Relaxed structures: ZnIn2S4

In ZnIn2S4, every S atom was replaced by O, Se or Te. Each began in the structure of ZnIn2S4, and the atoms and the lattice relaxed within its symmetry.

ZnIn2S4 (R3m), relaxed in LDA+U (VASP):
{"group": "R3m", "cell": {"a": 3.824, "c": 35.839}, "sites": [["In", "3a", 0, 0, 0.2346], ["In", "3a", 0, 0, 0.4582], ["S", "3a", 0, 0, 0.0948], ["S", "3a", 0, 0, 0.3527], ["S", "3a", 0, 0, 0.5261], ["S", "3a", 0, 0, 0.9365], ["Zn", "3a", 0, 0, 0.0049]]}

ZnIn2S4 (R3m), relaxed in vdW-DF-cx (SIESTA):
{"group": "R3m", "cell": {"a": 3.901, "c": 36.288}, "sites": [["In", "3a", 0, 0, 0.5425], ["In", "3a", 0, 0, 0.7655], ["S", "3a", 0, 0, 0.0634], ["S", "3a", 0, 0, 0.474], ["S", "3a", 0, 0, 0.6457], ["S", "3a", 0, 0, 0.9062], ["Zn", "3a", 0, 0, 0.9946]]}

ZnIn2O4 (R3m), relaxed in r2SCAN+D3(BJ) (our DFT code):
{"group": "R3m", "cell": {"a": 3.467, "c": 26.1}, "sites": [["In", "3a", 0, 0, 0.2317], ["In", "3a", 0, 0, 0.4433], ["O", "3a", 0, 0, 0.1046], ["O", "3a", 0, 0, 0.3593], ["O", "3a", 0, 0, 0.5249], ["O", "3a", 0, 0, 0.9343], ["Zn", "3a", 0, 0, 0.0099]]}

ZnIn2O4 (R3m), relaxed in rVV10 (our DFT code):
{"group": "R3m", "cell": {"a": 3.526, "c": 26.688}, "sites": [["In", "3a", 0, 0, 0.5565], ["In", "3a", 0, 0, 0.7687], ["O", "3a", 0, 0, 0.0657], ["O", "3a", 0, 0, 0.4752], ["O", "3a", 0, 0, 0.6404], ["O", "3a", 0, 0, 0.8951], ["Zn", "3a", 0, 0, 0.9905]]}

ZnIn2O4 (R3m), relaxed in LDA+U (VASP):
{"group": "R3m", "cell": {"a": 3.443, "c": 25.524}, "sites": [["In", "3a", 0, 0, 0.2341], ["In", "3a", 0, 0, 0.4433], ["O", "3a", 0, 0, 0.1002], ["O", "3a", 0, 0, 0.3574], ["O", "3a", 0, 0, 0.5255], ["O", "3a", 0, 0, 0.9359], ["Zn", "3a", 0, 0, 0.0115]]}

ZnIn2O4 (R3m), relaxed in r2SCAN+D4 (our DFT code):
{"group": "R3m", "cell": {"a": 3.468, "c": 26.119}, "sites": [["In", "3a", 0, 0, 0.2316], ["In", "3a", 0, 0, 0.4433], ["O", "3a", 0, 0, 0.1048], ["O", "3a", 0, 0, 0.3594], ["O", "3a", 0, 0, 0.5249], ["O", "3a", 0, 0, 0.9342], ["Zn", "3a", 0, 0, 0.0099]]}

ZnIn2Se4 (R3m), relaxed in rVV10 (our DFT code):
{"group": "R3m", "cell": {"a": 4.12, "c": 39.378}, "sites": [["In", "3a", 0, 0, 0.5405], ["In", "3a", 0, 0, 0.7663], ["Se", "3a", 0, 0, 0.0644], ["Se", "3a", 0, 0, 0.4739], ["Se", "3a", 0, 0, 0.646], ["Se", "3a", 0, 0, 0.9045], ["Zn", "3a", 0, 0, 0.9963]]}

ZnIn2Se4 (R3m), relaxed in LDA+U (VASP):
{"group": "R3m", "cell": {"a": 3.991, "c": 37.906}, "sites": [["In", "3a", 0, 0, 0.5411], ["In", "3a", 0, 0, 0.7658], ["Se", "3a", 0, 0, 0.0633], ["Se", "3a", 0, 0, 0.4735], ["Se", "3a", 0, 0, 0.6462], ["Se", "3a", 0, 0, 0.9058], ["Zn", "3a", 0, 0, 0.9963]]}

ZnIn2Se4 (R3m), relaxed in r2SCAN+D4 (our DFT code):
{"group": "R3m", "cell": {"a": 4.043, "c": 38.926}, "sites": [["In", "3a", 0, 0, 0.2337], ["In", "3a", 0, 0, 0.4602], ["Se", "3a", 0, 0, 0.0968], ["Se", "3a", 0, 0, 0.3526], ["Se", "3a", 0, 0, 0.5261], ["Se", "3a", 0, 0, 0.935], ["Zn", "3a", 0, 0, 0.0034]]}

ZnIn2Se4 (R3m), relaxed in vdW-DF-cx (SIESTA):
{"group": "R3m", "cell": {"a": 4.079, "c": 38.299}, "sites": [["In", "3a", 0, 0, 0.542], ["In", "3a", 0, 0, 0.766], ["Se", "3a", 0, 0, 0.0632], ["Se", "3a", 0, 0, 0.4738], ["Se", "3a", 0, 0, 0.645], ["Se", "3a", 0, 0, 0.9068], ["Zn", "3a", 0, 0, 0.9953]]}

ZnIn2Te4 (R3m), relaxed in r2SCAN+D3(BJ) (our DFT code):
{"group": "R3m", "cell": {"a": 4.335, "c": 42.15}, "sites": [["In", "3a", 0, 0, 0.5392], ["In", "3a", 0, 0, 0.7664], ["Te", "3a", 0, 0, 0.0642], ["Te", "3a", 0, 0, 0.4736], ["Te", "3a", 0, 0, 0.647], ["Te", "3a", 0, 0, 0.9036], ["Zn", "3a", 0, 0, 0.9981]]}

ZnIn2Te4 (R3m), relaxed in rVV10 (our DFT code):
{"group": "R3m", "cell": {"a": 4.42, "c": 42.658}, "sites": [["In", "3a", 0, 0, 0.2335], ["In", "3a", 0, 0, 0.46], ["Te", "3a", 0, 0, 0.0952], ["Te", "3a", 0, 0, 0.3543], ["Te", "3a", 0, 0, 0.5263], ["Te", "3a", 0, 0, 0.9363], ["Zn", "3a", 0, 0, 0.0024]]}

ZnIn2Te4 (R3m), relaxed in LDA+U (VASP):
{"group": "R3m", "cell": {"a": 4.283, "c": 41.109}, "sites": [["In", "3a", 0, 0, 0.2338], ["In", "3a", 0, 0, 0.4596], ["Te", "3a", 0, 0, 0.094], ["Te", "3a", 0, 0, 0.3543], ["Te", "3a", 0, 0, 0.5267], ["Te", "3a", 0, 0, 0.9371], ["Zn", "3a", 0, 0, 0.0025]]}

ZnIn2Te4 (R3m), relaxed in r2SCAN+D4 (our DFT code):
{"group": "R3m", "cell": {"a": 4.344, "c": 42.303}, "sites": [["In", "3a", 0, 0, 0.2336], ["In", "3a", 0, 0, 0.461], ["Te", "3a", 0, 0, 0.0967], ["Te", "3a", 0, 0, 0.3527], ["Te", "3a", 0, 0, 0.5265], ["Te", "3a", 0, 0, 0.9356], ["Zn", "3a", 0, 0, 0.0018]]}

ZnIn2Se4 (R3m), held on the lattice of ZnIn2S4, relaxed in r2SCAN+D3(BJ) (our DFT code):
{"group": "R3m", "cell": {"a": 3.874, "c": 36.633}, "sites": [["In", "3a", 0, 0, 0.2342], ["In", "3a", 0, 0, 0.4575], ["Se", "3a", 0, 0, 0.0918], ["Se", "3a", 0, 0, 0.3566], ["Se", "3a", 0, 0, 0.5256], ["Se", "3a", 0, 0, 0.938], ["Zn", "3a", 0, 0, 0.0043]]}

ZnIn2Se4 (R3m), held on the lattice of ZnIn2S4, relaxed in rVV10 (our DFT code):
{"group": "R3m", "cell": {"a": 3.938, "c": 37.2}, "sites": [["In", "3a", 0, 0, 0.2341], ["In", "3a", 0, 0, 0.4574], ["Se", "3a", 0, 0, 0.0912], ["Se", "3a", 0, 0, 0.3572], ["Se", "3a", 0, 0, 0.5256], ["Se", "3a", 0, 0, 0.9382], ["Zn", "3a", 0, 0, 0.0043]]}

ZnIn2Se4 (R3m), held on the lattice of ZnIn2S4, relaxed in LDA+U (VASP):
{"group": "R3m", "cell": {"a": 3.824, "c": 35.833}, "sites": [["In", "3a", 0, 0, 0.5431], ["In", "3a", 0, 0, 0.7655], ["Se", "3a", 0, 0, 0.0609], ["Se", "3a", 0, 0, 0.4741], ["Se", "3a", 0, 0, 0.6431], ["Se", "3a", 0, 0, 0.9101], ["Zn", "3a", 0, 0, 0.9951]]}

ZnIn2Se4 (R3m), held on the lattice of ZnIn2S4, relaxed in r2SCAN+D4 (our DFT code):
{"group": "R3m", "cell": {"a": 3.878, "c": 36.76}, "sites": [["In", "3a", 0, 0, 0.2341], ["In", "3a", 0, 0, 0.4576], ["Se", "3a", 0, 0, 0.092], ["Se", "3a", 0, 0, 0.3565], ["Se", "3a", 0, 0, 0.5256], ["Se", "3a", 0, 0, 0.9379], ["Zn", "3a", 0, 0, 0.0043]]}
